Relaxed structures from a DFT study of As on B's site in BN (P63/mmc)

They can include metastable forms and reference structures, such as a clean host or a free molecule. Learned potentials proposed many of the starting structures, and made any amorphous part.

A periodic cell (AsB47N48, charge +2), relaxed in HSE06:
96
Lattice="3.7508 -6.4965 6.5286 -7.5016 0 6.5286 -5.001 -8.662 0" pbc="T T T"
As -4.997 -7.216 0.788
N -3.603 -8.028 1.344
B -3.709 -9.465 1.531
B -2.412 -7.214 1.528
N -2.492 -5.774 1.542
B -3.703 -4.992 1.545
N 0.003 -1.451 1.544
B -1.281 -0.794 1.544
B -1.232 -5.051 1.629
B 0.007 -2.904 1.632
N -3.745 -3.588 1.699
N -1.245 -3.612 1.661
B -2.492 -2.893 1.707
N -2.517 -1.46 1.701
B -3.762 -12.265 4.904
N -4.999 -11.55 4.884
N -2.499 -11.548 4.911
B -7.495 -10.11 4.885
B -5 -10.103 4.872
B -2.504 -10.09 4.869
N -8.748 -9.386 4.886
N -6.248 -9.385 4.868
N -3.75 -9.382 4.856
N -1.251 -9.383 4.875
B -8.735 -7.948 4.875
B -6.247 -7.942 4.864
B -3.752 -7.936 4.864
B -1.256 -7.937 4.875
N -7.499 -7.219 4.858
N -5.001 -7.218 4.851
N -2.501 -7.218 4.869
N -0.002 -7.218 4.883
B -7.497 -5.776 4.87
B -5 -5.776 4.871
B -2.505 -5.776 4.88
B -0.016 -5.78 4.882
N -6.251 -5.053 4.867
N -3.751 -5.054 4.878
N -1.252 -5.054 4.883
N 1.249 -5.054 4.917
B -6.248 -3.612 4.881
B -3.747 -3.612 4.888
B -1.253 -3.612 4.888
N -4.999 -2.889 4.886
N -2.498 -2.889 4.892
B -4.987 -1.455 4.888
N -2.646 -14.519 7.874
N -1.253 -12.103 7.88
B -3.837 -13.705 8.059
N -3.761 -12.266 8.057
B -2.554 -11.478 8.057
N -6.256 -12.271 8.197
B -7.501 -11.551 8.21
B -5.019 -11.538 8.15
N -9.976 -10.137 8.195
N -7.493 -10.111 8.203
N -5.005 -10.102 8.183
N -2.518 -10.073 8.2
B -8.73 -9.396 8.194
B -6.249 -9.381 8.197
B -3.77 -9.361 8.208
B -1.256 -9.367 8.226
N -8.714 -7.947 8.186
N -6.24 -7.941 8.206
N -3.756 -7.929 8.227
N -1.259 -7.935 8.245
B -7.472 -7.216 8.198
B -5.001 -7.212 8.214
B -2.51 -7.214 8.237
B -0.017 -7.222 8.23
N -7.495 -5.775 8.184
N -5.003 -5.773 8.225
N -2.513 -5.775 8.246
N -0.036 -5.776 8.209
B -6.248 -5.055 8.2
B -3.757 -5.057 8.221
B -1.279 -5.048 8.221
N -6.248 -3.615 8.194
N -3.744 -3.619 8.234
B -4.989 -2.914 8.212
N -6.249 -13.717 11.442
B -6.242 -12.266 11.429
N -5.003 -11.55 11.406
N -7.503 -11.548 11.441
B -7.503 -10.092 11.402
B -5.002 -10.106 11.405
N -6.252 -9.383 11.402
N -3.751 -9.382 11.416
B -3.751 -7.951 11.437
B -6.265 -7.946 11.406
N -5.003 -7.218 11.446
B -7.447 -14.468 11.526
B -8.753 -12.209 11.522
N -2.498 -7.219 11.452
B -5.057 -5.806 11.524
N -8.753 -13.714 11.866

A periodic cell (AsB47N48, charge +1, net moment 1 μB), relaxed in HSE06:
96
Lattice="3.7508 -6.4965 6.5286 -7.5016 0 6.5286 -5.001 -8.662 0" pbc="T T T"
As -4.994 -7.216 0.917
N -6.378 -8.01 1.624
N -3.621 -8.016 1.644
N -5.004 -5.631 1.645
B 0.005 -2.899 1.642
N 0.003 -1.449 1.635
B -3.709 -9.452 1.667
B -2.421 -7.221 1.678
N -2.495 -5.776 1.651
B -1.237 -5.052 1.651
B -3.715 -4.997 1.698
N -1.247 -3.611 1.673
B -2.495 -2.89 1.735
N -2.52 -1.461 1.746
B -1.28 -0.78 1.679
N -3.745 -3.583 1.757
B -3.753 -12.271 4.826
N -2.499 -11.549 4.81
N 1.251 -5.054 4.81
N -4.999 -11.551 4.884
B -7.499 -10.107 4.917
B -5 -10.106 4.901
B -2.501 -10.102 4.867
N -8.751 -9.384 4.899
N -6.249 -9.384 4.911
N -3.75 -9.384 4.896
N -1.25 -9.384 4.889
B -8.747 -7.943 4.872
B -6.249 -7.941 4.913
B -3.752 -7.939 4.915
B -1.252 -7.94 4.905
N -7.501 -7.218 4.896
N -5.001 -7.218 4.915
N -2.5 -7.218 4.915
N 0 -7.218 4.891
B -7.502 -5.775 4.896
B -5.001 -5.776 4.92
B -2.501 -5.775 4.923
B -0.004 -5.777 4.871
N -6.252 -5.052 4.906
N -3.75 -5.053 4.923
N -1.249 -5.054 4.908
B -6.252 -3.609 4.903
B -3.75 -3.61 4.926
B -1.25 -3.61 4.909
N -5.001 -2.887 4.914
N -2.499 -2.888 4.926
B -4.997 -1.447 4.88
N -3.758 -12.267 8.149
B -5 -7.211 8.145
N -5.006 -5.772 8.133
B -6.251 -5.054 8.143
B -3.758 -5.058 8.138
N -3.744 -3.621 8.147
B -3.827 -13.711 8.188
N -6.255 -12.272 8.151
B -7.5 -11.553 8.15
B -5.013 -11.541 8.152
B -2.542 -11.485 8.201
N -9.972 -10.14 8.22
N -7.491 -10.112 8.165
N -5.003 -10.103 8.162
N -2.52 -10.069 8.248
B -8.729 -9.397 8.206
B -6.247 -9.383 8.16
B -3.768 -9.36 8.194
N -8.707 -7.95 8.231
N -6.238 -7.941 8.158
N -3.757 -7.928 8.166
N -1.26 -7.935 8.226
B -7.472 -7.217 8.184
B -2.51 -7.214 8.18
B -0.018 -7.221 8.247
N -7.497 -5.776 8.161
N -2.514 -5.776 8.157
N -0.041 -5.777 8.232
B -1.279 -5.049 8.18
N -6.249 -3.613 8.152
B -4.988 -2.914 8.171
B -1.257 -9.367 8.258
N -8.752 -13.715 11.209
B -7.49 -14.444 11.271
N -6.251 -13.716 11.345
B -8.752 -12.258 11.265
N -7.502 -11.549 11.34
N -5.002 -7.218 11.341
N -2.499 -7.218 11.348
B -5.014 -5.782 11.265
B -6.249 -12.27 11.355
N -5.003 -11.55 11.406
B -7.502 -10.102 11.393
B -5.002 -10.106 11.411
N -6.252 -9.384 11.416
N -3.752 -9.382 11.412
B -6.255 -7.942 11.394
B -3.751 -7.943 11.359

A periodic cell (AsB47N48), relaxed in HSE06:
96
Lattice="3.7508 -6.4965 6.5286 -7.5016 0 6.5286 -5.001 -8.662 0" pbc="T T T"
As -4.989 -7.216 0.899
B 0.002 -2.889 1.649
N -2.499 -5.777 1.716
B -1.249 -5.054 1.663
N -1.249 -3.61 1.677
N 0.003 -1.445 1.695
B -3.713 -9.424 1.764
N -6.355 -7.996 1.789
N -3.642 -8.004 1.817
B -2.447 -7.232 1.779
N -5.005 -5.657 1.813
B -3.738 -5.013 1.797
N -3.747 -3.584 1.794
B -2.499 -2.888 1.751
N -2.52 -1.459 1.776
B -1.278 -0.752 1.773
B -3.749 -12.273 4.795
N -2.497 -11.554 4.767
N 1.255 -5.054 4.756
N -4.997 -11.552 4.885
B -7.501 -10.105 4.925
B -4.999 -10.107 4.913
B -2.499 -10.11 4.861
N -8.754 -9.382 4.897
N -6.25 -9.385 4.932
N -3.748 -9.388 4.915
N -1.249 -9.386 4.885
B -8.756 -7.939 4.865
B -6.251 -7.939 4.927
B -3.752 -7.941 4.928
B -1.249 -7.941 4.906
N -7.505 -7.218 4.913
N -5.001 -7.219 4.948
N -2.498 -7.219 4.93
N 0.003 -7.218 4.879
B -7.503 -5.775 4.908
B -5.001 -5.777 4.932
B -2.499 -5.775 4.932
B 0.004 -5.775 4.853
N -6.253 -5.052 4.925
N -3.749 -5.052 4.937
N -1.246 -5.054 4.91
B -6.253 -3.608 4.908
B -3.751 -3.608 4.934
B -1.248 -3.61 4.912
N -5.003 -2.884 4.917
N -2.499 -2.887 4.934
B -5.003 -1.44 4.866
N -6.252 -12.272 8.12
B -7.498 -11.553 8.108
N -7.491 -10.112 8.143
B -6.246 -9.385 8.137
N -6.24 -7.942 8.129
N -3.756 -7.93 8.124
B -5.001 -7.212 8.095
B -2.506 -7.215 8.133
N -7.501 -5.776 8.144
N -5.008 -5.773 8.067
N -2.511 -5.777 8.083
B -6.255 -5.052 8.103
B -3.756 -5.057 8.073
B -1.271 -5.053 8.146
N -6.251 -3.611 8.126
N -3.744 -3.618 8.08
B -4.99 -2.906 8.145
N -3.753 -12.27 8.207
B -5.002 -11.548 8.155
N -9.974 -10.137 8.247
N -5.001 -10.105 8.15
B -8.733 -9.395 8.222
B -3.762 -9.365 8.186
N -1.26 -7.935 8.206
B -7.48 -7.219 8.177
N -0.038 -5.778 8.249
B -3.801 -13.722 8.278
B -2.519 -11.502 8.299
N -2.518 -10.071 8.284
B -1.256 -9.37 8.277
N -8.711 -7.95 8.269
B -0.014 -7.22 8.256
N -8.752 -13.715 10.986
B -7.507 -14.434 11.174
B -8.752 -12.277 11.171
B -4.997 -5.773 11.162
N -6.257 -13.715 11.3
B -6.253 -12.271 11.326
N -7.504 -11.553 11.291
B -3.752 -7.94 11.322
N -5 -7.215 11.284
N -2.503 -7.214 11.296
N -5.004 -11.549 11.407
B -7.503 -10.108 11.378
B -5.002 -10.105 11.408
N -6.252 -9.384 11.407
N -3.752 -9.381 11.407
B -6.25 -7.939 11.373

A periodic cell (AsB47N48, charge -1, net moment 1 μB), relaxed in HSE06:
96
Lattice="3.7508 -6.4965 6.5286 -7.5016 0 6.5286 -5.001 -8.662 0" pbc="T T T"
As -4.98 -7.251 0.785
B -3.718 -9.414 1.719
B -2.455 -7.228 1.747
N -2.501 -5.771 1.734
B -1.257 -5.055 1.672
N -1.252 -3.611 1.684
B -2.503 -2.886 1.74
B -0.002 -2.885 1.659
N 0.001 -1.45 1.701
N -6.352 -7.983 1.782
N -3.639 -7.999 1.769
B -3.759 -5.024 1.817
N -3.748 -3.586 1.779
N -2.517 -1.456 1.757
B -1.275 -0.735 1.754
N -5.01 -5.68 1.865
B -3.745 -12.27 4.834
N -2.498 -11.548 4.802
N 1.261 -5.053 4.807
B -5.006 -1.443 4.84
N -4.997 -11.548 4.9
B -7.503 -10.103 4.914
B -4.999 -10.103 4.915
B -2.499 -10.108 4.87
N -8.756 -9.382 4.881
N -6.252 -9.382 4.928
N -3.749 -9.383 4.917
N -1.249 -9.381 4.88
B -8.76 -7.938 4.862
B -6.252 -7.937 4.925
B -3.752 -7.937 4.927
B -1.248 -7.938 4.906
N -7.508 -7.219 4.919
N -2.498 -7.215 4.934
N 0.004 -7.214 4.881
B -7.505 -5.775 4.909
B -5.002 -5.776 4.931
B -2.498 -5.772 4.936
B 0.009 -5.771 4.877
N -6.254 -5.054 4.933
N -3.749 -5.051 4.942
N -1.245 -5.05 4.923
B -6.254 -3.611 4.895
B -3.752 -3.608 4.926
B -1.247 -3.606 4.919
N -5.004 -2.887 4.901
N -2.5 -2.885 4.928
N -5.002 -7.218 4.951
N -6.25 -12.273 8.122
B -7.495 -11.555 8.104
N -7.489 -10.113 8.127
N -4.997 -10.105 8.149
B -6.242 -9.387 8.127
N -6.238 -7.944 8.115
N -3.755 -7.929 8.111
B -4.999 -7.213 8.088
B -2.504 -7.214 8.119
N -7.501 -5.777 8.142
N -5.007 -5.773 8.063
N -2.511 -5.776 8.077
B -6.256 -5.052 8.104
B -3.755 -5.057 8.074
B -1.267 -5.054 8.137
N -6.25 -3.613 8.13
N -3.743 -3.617 8.073
B -4.99 -2.906 8.135
N -3.751 -12.263 8.246
B -4.993 -11.551 8.17
N -9.976 -10.138 8.209
B -8.734 -9.395 8.187
B -3.755 -9.367 8.174
N -8.709 -7.951 8.227
N -1.259 -7.933 8.182
B -7.48 -7.221 8.158
B -0.012 -7.218 8.231
N -0.038 -5.778 8.226
B -3.79 -13.72 8.284
B -2.501 -11.51 8.332
N -2.515 -10.069 8.262
B -1.254 -9.371 8.254
N -8.752 -13.713 10.988
B -7.513 -14.438 11.175
B -8.748 -12.285 11.237
B -4.985 -5.777 11.204
N -6.261 -13.715 11.306
B -6.256 -12.269 11.329
N -7.499 -11.544 11.288
B -3.753 -7.944 11.294
N -5.001 -7.225 11.258
N -2.502 -7.222 11.264
N -5.004 -11.55 11.404
B -7.501 -10.108 11.366
B -5.003 -10.107 11.395
N -6.25 -9.383 11.389
N -3.752 -9.386 11.387
B -6.247 -7.94 11.355

A periodic cell (AsB47N48, charge -2), relaxed in HSE06:
96
Lattice="3.7508 -6.4965 6.5286 -7.5016 0 6.5286 -5.001 -8.662 0" pbc="T T T"
B -3.786 -5.026 1.18
N -2.54 -5.784 1.457
N -3.752 -3.611 1.545
N -2.513 -1.464 1.532
B -1.271 -0.73 1.531
B -1.277 -5.069 1.564
N -1.252 -3.622 1.586
B -2.507 -2.902 1.58
B -2.521 -7.224 1.687
B -0.002 -2.889 1.657
N -0.004 -1.447 1.692
B -3.737 -9.397 1.802
N -3.687 -7.988 2.015
As -5.265 -7.204 2.691
B -6.15 -7.93 4.609
N -7.485 -7.212 4.733
N -8.753 -9.381 4.827
B -8.735 -7.927 4.809
B -3.747 -12.267 4.917
N -5.011 -11.556 4.871
B -7.492 -10.096 4.858
B -5.015 -10.11 4.91
N -6.25 -9.401 4.855
N -0.003 -7.223 4.896
B -7.495 -5.784 4.859
B 0.004 -5.776 4.908
N -1.253 -5.057 4.926
N 1.249 -5.059 4.918
B -6.251 -3.617 4.942
B -1.255 -3.611 4.895
N -5.001 -2.887 4.936
N -2.504 -2.887 4.907
B -5.001 -1.439 4.877
N -2.526 -11.544 4.973
B -2.519 -10.118 4.958
N -3.764 -9.375 4.985
N -1.257 -9.388 4.952
B -1.252 -7.949 4.972
B -2.5 -5.773 5.046
N -6.248 -5.052 5.01
B -3.749 -3.607 4.976
N -2.492 -7.217 5.093
B -4.991 -5.78 5.135
N -3.742 -5.042 5.099
B -3.752 -7.934 5.151
N -4.981 -7.206 5.282
B -1.246 -12.249 5.473
N -1.231 -12.008 7.056
B -2.457 -11.508 7.643
B -3.775 -13.722 7.825
N -3.732 -12.26 7.792
N -2.579 -14.475 7.896
B -4.971 -11.553 8.007
N -0.026 -5.777 7.956
N -6.235 -12.271 8.096
N -4.988 -10.109 8.115
N -2.495 -10.106 8.069
B -1.247 -9.383 8.094
B -0.003 -7.22 8.06
B -1.257 -5.053 8.081
B -7.486 -11.553 8.173
N -9.988 -10.122 8.213
N -7.489 -10.11 8.175
B -8.743 -9.389 8.197
B -6.238 -9.387 8.161
B -3.736 -9.389 8.154
N -8.75 -7.945 8.165
N -6.247 -7.945 8.199
N -3.745 -7.943 8.229
N -1.25 -7.939 8.156
B -7.501 -7.226 8.163
B -4.997 -7.221 8.208
B -2.498 -7.219 8.198
N -7.513 -5.781 8.171
N -5.002 -5.775 8.238
N -2.502 -5.775 8.193
B -6.258 -5.058 8.21
B -3.749 -5.054 8.225
N -6.249 -3.615 8.21
N -3.739 -3.614 8.2
B -4.99 -2.897 8.214
N -6.245 -13.716 11.422
B -6.26 -12.265 11.408
N -4.994 -11.549 11.365
B -7.503 -10.124 11.426
B -5.002 -10.111 11.379
N -6.251 -9.384 11.361
N -3.75 -9.388 11.407
B -6.25 -7.943 11.385
B -3.75 -7.942 11.409
N -5.001 -7.224 11.4
N -2.502 -7.22 11.413
B -7.516 -14.426 11.479
N -7.483 -11.543 11.477
B -4.98 -5.77 11.493
N -8.75 -13.728 11.591

A periodic cell (AsB47N48, charge -4), relaxed in HSE06:
96
Lattice="3.7508 -6.4965 6.5286 -7.5016 0 6.5286 -5.001 -8.662 0" pbc="T T T"
B -3.792 -5.017 1.217
B -1.302 -0.704 1.224
N -2.511 -5.76 1.341
N -3.704 -7.966 1.415
N -0.019 -1.44 1.352
B -1.276 -5.056 1.522
B -0.011 -2.864 1.529
N -1.255 -3.607 1.571
N -3.752 -3.609 1.655
B -2.507 -2.884 1.663
N -2.503 -1.444 1.656
As -4.806 -7.32 2.936
B -3.82 -7.898 4.66
B -3.737 -12.279 4.932
N -5.009 -11.551 4.872
B -4.993 -10.105 4.938
B -2.527 -10.12 4.935
N -8.754 -9.381 4.926
N -3.761 -9.395 4.919
N -1.252 -9.386 4.916
B -8.761 -7.928 4.929
B -1.26 -7.933 4.942
B -7.503 -5.773 4.94
B 0.023 -5.762 4.943
N -1.247 -5.049 4.924
B -6.253 -3.616 4.917
B -1.245 -3.609 4.909
N -5.001 -2.888 4.93
N -2.503 -2.886 4.937
B -5.009 -1.438 4.91
N -2.514 -11.55 4.994
B -7.494 -10.099 4.957
N -6.259 -9.392 5.032
B -6.24 -7.924 5.037
N -7.516 -7.211 4.998
N -2.488 -7.209 4.962
N 0.008 -7.218 4.952
B -2.493 -5.785 4.987
N -6.26 -5.043 5.008
N 1.246 -5.048 4.998
B -3.748 -3.62 4.974
B -5.005 -5.794 5.06
N -3.742 -5.045 5.069
N -5.031 -7.203 5.343
B -1.239 -12.26 5.513
B 2.504 -5.793 5.522
N -2.753 -14.595 7.111
N -1.238 -11.967 7.1
B -3.762 -13.765 7.683
B -2.463 -11.511 7.672
N -3.732 -12.282 7.77
B -11.25 -9.368 7.948
B -10.014 -7.228 7.939
B -4.963 -11.571 8.04
N -8.735 -7.942 8.049
N -9.995 -10.123 8.054
B -8.753 -9.385 8.105
B -7.497 -7.223 8.139
N -7.509 -5.776 8.15
N -6.235 -12.275 8.158
B -7.49 -11.556 8.197
N -7.496 -10.112 8.171
N -4.991 -10.12 8.155
N -2.504 -10.11 8.152
B -6.241 -9.393 8.185
B -3.742 -9.389 8.202
B -1.252 -9.389 8.203
N -6.246 -7.947 8.221
B -4.999 -7.217 8.249
B 0.002 -7.216 8.207
N 0.002 -5.771 8.157
B -1.239 -5.058 8.219
B -6.26 -5.048 8.208
N -6.257 -3.603 8.152
N -3.743 -3.614 8.217
B -4.996 -2.891 8.153
N -3.751 -7.942 8.286
N -1.252 -7.941 8.282
B -2.501 -7.221 8.284
N -5.006 -5.771 8.265
N -2.499 -5.775 8.286
B -3.752 -5.056 8.276
N -6.248 -9.385 11.343
N -6.252 -13.711 11.434
B -6.263 -12.263 11.426
N -4.995 -11.547 11.365
B -7.505 -10.119 11.418
B -5.001 -10.106 11.358
N -3.747 -9.39 11.369
B -6.233 -7.935 11.437
B -3.759 -7.937 11.436
N -2.5 -7.222 11.439
B -7.542 -14.413 11.526
N -7.482 -11.542 11.495
N -4.992 -7.242 11.512
N -8.736 -13.725 11.688

A periodic cell (AsB47N48, charge -3, net moment 1 μB), relaxed in HSE06:
96
Lattice="3.7508 -6.4965 6.5286 -7.5016 0 6.5286 -5.001 -8.662 0" pbc="T T T"
B -3.795 -5.027 1.181
N -2.529 -5.772 1.37
B -2.514 -7.238 1.476
B -1.283 -5.064 1.533
B -3.733 -9.382 1.599
N -3.689 -7.986 1.59
N -3.762 -3.612 1.578
N -1.26 -3.617 1.589
B -2.518 -2.899 1.599
B -0.008 -2.883 1.63
N -2.523 -1.462 1.568
N -0.006 -1.451 1.615
B -1.273 -0.717 1.554
As -5.147 -7.231 2.835
B -6.168 -7.903 4.686
B -3.744 -12.267 4.922
N -5.008 -11.558 4.871
B -7.487 -10.096 4.885
B -5.013 -10.107 4.902
B -2.525 -10.117 4.936
N -8.753 -9.383 4.864
N -6.252 -9.396 4.884
N -3.765 -9.381 4.944
N -1.256 -9.389 4.926
B -8.741 -7.926 4.876
B -1.259 -7.947 4.935
N -7.503 -7.21 4.855
N -0.001 -7.224 4.891
B -7.501 -5.782 4.931
B 0.007 -5.778 4.909
N -1.248 -5.057 4.924
N 1.251 -5.061 4.929
B -1.25 -3.611 4.899
N -2.501 -2.889 4.916
B -4.998 -1.44 4.898
N -2.525 -11.546 4.972
B -3.781 -7.915 5.012
N -2.493 -7.214 5.015
B -2.498 -5.776 5.018
B -6.25 -3.619 4.973
B -3.747 -3.612 4.988
N -4.999 -2.888 4.953
N -6.256 -5.046 5.07
N -3.739 -5.043 5.107
B -4.996 -5.786 5.167
N -4.997 -7.198 5.372
B -1.255 -12.248 5.499
N -1.253 -11.987 7.069
B -2.465 -11.517 7.7
N -3.742 -12.259 7.847
B -3.765 -13.724 7.93
N -2.583 -14.468 8.02
B -4.977 -11.554 8.038
N -0.033 -5.777 8.018
N -6.243 -12.272 8.123
N -9.983 -10.13 8.131
N -4.995 -10.108 8.134
N -2.503 -10.105 8.121
B -8.745 -9.389 8.127
B -1.256 -9.384 8.134
N -8.732 -7.947 8.067
B -7.498 -7.225 8.126
B -0.009 -7.219 8.108
B -1.262 -5.054 8.115
B -7.493 -11.554 8.179
N -7.49 -10.112 8.162
B -6.243 -9.386 8.161
B -3.744 -9.388 8.18
N -6.247 -7.944 8.2
N -3.752 -7.942 8.247
N -1.26 -7.939 8.187
B -5.002 -7.218 8.203
B -2.507 -7.22 8.217
N -7.516 -5.778 8.151
N -5.01 -5.772 8.249
N -2.51 -5.776 8.209
B -6.265 -5.054 8.204
B -3.757 -5.055 8.236
N -6.254 -3.613 8.194
N -3.744 -3.617 8.207
B -4.993 -2.896 8.191
B -6.263 -12.265 11.439
N -4.998 -11.546 11.397
B -7.504 -10.124 11.428
B -5.001 -10.11 11.398
N -6.25 -9.384 11.368
N -3.749 -9.388 11.426
B -6.249 -7.943 11.392
B -3.748 -7.944 11.426
N -4.999 -7.226 11.413
N -2.501 -7.223 11.425
B -7.519 -14.428 11.513
N -6.253 -13.715 11.451
N -7.487 -11.543 11.495
B -4.98 -5.771 11.512
N -8.753 -13.73 11.613

A periodic cell (AsB47N48, charge +2), relaxed in DD-RSH-CAM:
96
Lattice="3.7508 -6.4965 6.5286 -7.5016 0 6.5286 -5.001 -8.662 0" pbc="T T T"
As -5.002 -7.225 0.806
N -3.602 -8.024 1.353
B -3.708 -9.462 1.531
N -2.495 -5.776 1.54
B -3.704 -4.99 1.544
N 0.004 -1.45 1.543
B -1.281 -0.793 1.545
B -1.234 -5.051 1.623
B 0.005 -2.903 1.626
N -3.745 -3.586 1.68
N -1.247 -3.612 1.651
B -2.494 -2.89 1.689
N -2.517 -1.459 1.682
B -3.763 -12.265 4.916
N -4.999 -11.55 4.885
N -2.501 -11.547 4.928
B -7.496 -10.11 4.881
B -5.002 -10.103 4.874
B -2.503 -10.089 4.88
N -8.749 -9.385 4.884
N -6.25 -9.384 4.866
N -3.751 -9.383 4.86
N -1.25 -9.382 4.878
B -8.736 -7.948 4.884
B -6.247 -7.941 4.865
B -3.752 -7.937 4.865
B -1.256 -7.936 4.877
N -7.5 -7.219 4.863
N -5 -7.219 4.854
N -2.501 -7.218 4.867
N -0.001 -7.218 4.885
B -7.497 -5.776 4.873
B -4.999 -5.776 4.869
B -2.503 -5.775 4.876
B -0.016 -5.78 4.889
N -6.25 -5.054 4.867
N -3.75 -5.054 4.872
N -1.251 -5.053 4.879
N 1.25 -5.053 4.934
B -6.248 -3.614 4.881
B -3.748 -3.613 4.882
B -1.253 -3.61 4.885
N -5 -2.889 4.881
N -2.499 -2.889 4.882
B -4.987 -1.455 4.892
N -2.646 -14.518 7.886
N -1.251 -12.111 7.888
B -3.839 -13.705 8.064
N -3.758 -12.266 8.062
B -2.55 -11.479 8.061
B -9.908 -7.216 8.058
N -6.256 -12.271 8.195
B -7.502 -11.552 8.203
B -5.017 -11.539 8.151
N -9.977 -10.136 8.185
N -7.492 -10.112 8.201
N -5.002 -10.103 8.184
N -2.518 -10.074 8.189
B -8.728 -9.398 8.183
B -6.247 -9.382 8.195
B -3.769 -9.36 8.203
B -1.257 -9.367 8.208
N -8.709 -7.949 8.178
N -6.237 -7.941 8.207
N -3.757 -7.928 8.224
N -1.259 -7.936 8.231
B -7.469 -7.216 8.194
B -5 -7.209 8.21
B -2.51 -7.214 8.225
B -0.019 -7.222 8.211
N -7.498 -5.775 8.182
N -5.008 -5.77 8.221
N -2.515 -5.775 8.236
N -0.038 -5.776 8.198
B -6.252 -5.052 8.195
B -3.759 -5.059 8.214
B -1.281 -5.048 8.211
N -6.249 -3.611 8.19
N -3.745 -3.621 8.226
B -4.988 -2.914 8.202
B -6.24 -12.265 11.441
N -5.002 -11.55 11.41
B -7.503 -10.091 11.411
B -5.001 -10.105 11.41
N -6.252 -9.383 11.405
N -3.751 -9.383 11.417
B -3.751 -7.953 11.447
B -6.264 -7.946 11.414
B -7.442 -14.472 11.537
N -6.25 -13.715 11.458
B -8.753 -12.203 11.532
N -7.502 -11.548 11.457
N -5.002 -7.217 11.462
N -2.499 -7.22 11.465
B -5.06 -5.807 11.537
N -8.751 -13.713 11.887

A periodic cell (AsB47N48, charge +1, net moment 1 μB), relaxed in DD-RSH-CAM:
96
Lattice="3.7508 -6.4965 6.5286 -7.5016 0 6.5286 -5.001 -8.662 0" pbc="T T T"
As -4.994 -7.217 0.958
N -6.383 -8.013 1.629
N -3.615 -8.019 1.647
N -5.004 -5.625 1.648
B 0.005 -2.899 1.644
N 0.004 -1.448 1.639
B -3.706 -9.455 1.666
B -2.416 -7.221 1.675
N -2.495 -5.776 1.652
B -1.237 -5.052 1.651
B -3.714 -4.994 1.694
N -3.745 -3.582 1.747
N -1.247 -3.611 1.671
B -2.495 -2.89 1.726
N -2.522 -1.462 1.737
B -1.282 -0.783 1.679
B -3.752 -12.271 4.83
N -2.499 -11.549 4.814
N 1.251 -5.055 4.816
N -4.998 -11.551 4.882
B -7.499 -10.108 4.911
B -5 -10.107 4.898
B -2.501 -10.102 4.864
N -8.75 -9.384 4.893
N -6.249 -9.385 4.907
N -3.75 -9.384 4.892
N -1.25 -9.384 4.882
B -8.747 -7.943 4.869
B -6.249 -7.941 4.911
B -3.752 -7.939 4.912
B -1.252 -7.939 4.898
N -7.501 -7.218 4.892
N -5.001 -7.218 4.913
N -2.501 -7.218 4.91
N 0 -7.218 4.885
B -7.502 -5.774 4.893
B -5.001 -5.775 4.919
B -2.501 -5.775 4.918
B -0.004 -5.777 4.869
N -6.252 -5.052 4.903
N -3.751 -5.053 4.919
N -1.25 -5.054 4.904
B -6.252 -3.609 4.898
B -3.749 -3.61 4.92
B -1.249 -3.61 4.904
N -5.001 -2.888 4.907
N -2.498 -2.888 4.919
B -4.997 -1.447 4.876
N -5.007 -5.772 8.141
B -6.251 -5.054 8.149
B -3.758 -5.058 8.146
B -3.831 -13.711 8.19
N -6.255 -12.272 8.155
N -3.758 -12.267 8.154
B -7.5 -11.553 8.154
B -5.014 -11.541 8.156
B -2.544 -11.481 8.201
N -9.971 -10.142 8.215
N -7.49 -10.113 8.166
N -5.003 -10.103 8.163
N -2.52 -10.067 8.241
B -8.727 -9.398 8.201
B -6.247 -9.383 8.161
B -3.769 -9.359 8.193
N -8.705 -7.95 8.223
N -6.237 -7.941 8.159
N -3.758 -7.928 8.169
N -1.261 -7.934 8.224
B -7.47 -7.218 8.182
B -5 -7.21 8.15
B -2.51 -7.213 8.183
B -0.019 -7.222 8.241
N -7.497 -5.776 8.163
N -2.515 -5.776 8.163
N -0.043 -5.777 8.228
B -1.281 -5.05 8.182
N -6.249 -3.613 8.156
N -3.743 -3.621 8.152
B -4.987 -2.915 8.173
B -1.257 -9.365 8.25
N -8.752 -13.715 11.229
B -7.49 -14.444 11.283
N -6.251 -13.717 11.348
B -8.752 -12.259 11.278
N -7.503 -11.549 11.344
N -5.002 -7.218 11.345
B -5.012 -5.782 11.279
B -6.25 -12.271 11.358
N -5.003 -11.549 11.403
B -7.502 -10.102 11.389
B -5.002 -10.105 11.406
N -6.252 -9.384 11.409
N -3.752 -9.382 11.408
B -6.256 -7.942 11.39
B -3.751 -7.942 11.361
N -2.499 -7.218 11.352
